Relaxed structures: RuAg2

Films of RuAg2 with (111) faces were cut to different thicknesses. Each has the bulk's composition, and bare surfaces. The in-plane lattice was held at the bulk's, and all atoms relaxed.

The (111) surface of RuAg2 (Fm-3m), 3.6 Å film, spin-polarized, relaxed in PBE (GPAW):
3
Lattice="4.4011 0 0 -2.2006 3.8115 0 0 0 14.7984" pbc="T T F"
Ag 0 0 6.724
Ru 0 2.541 7.399
Ag 2.201 1.271 8.074

The (111) surface of RuAg2 (Fm-3m), 7.2 Å film, spin-polarized, relaxed in PBE (GPAW):
6
Lattice="4.4011 0 0 -2.2006 3.8115 0 0 0 18.3952" pbc="T T F"
Ag 0 0 6.722
Ru 0 2.541 7.399
Ag 2.201 1.271 8.311
Ag 0 2.541 10.084
Ru 2.201 1.271 10.997
Ag 0 0 11.673

The (111) surface of RuAg2 (Fm-3m), 10.8 Å film, spin-polarized, relaxed in PBE (GPAW):
9
Lattice="4.4011 0 0 -2.2006 3.8115 0 0 0 21.9921" pbc="T T F"
Ag 0 0 6.687
Ru 0 2.541 7.393
Ag 2.201 1.271 8.29
Ag 0 2.541 10.086
Ru 2.201 1.271 10.996
Ag 0 0 11.906
Ag 2.201 1.271 13.702
Ru 0 0 14.599
Ag 0 2.541 15.305

The (111) surface of RuAg2 (Fm-3m), 14.4 Å film, spin-polarized, relaxed in PBE (GPAW):
12
Lattice="4.4011 0 0 -2.2006 3.8115 0 0 0 25.5889" pbc="T T F"
Ag 0 0 6.682
Ru 0 2.541 7.384
Ag 2.201 1.271 8.288
Ag 0 2.541 10.078
Ru 2.201 1.271 10.995
Ag 0 0 11.888
Ag 2.201 1.271 13.701
Ru 0 0 14.594
Ag 0 2.541 15.511
Ag 0 0 17.301
Ru 0 2.541 18.205
Ag 2.201 1.271 18.907
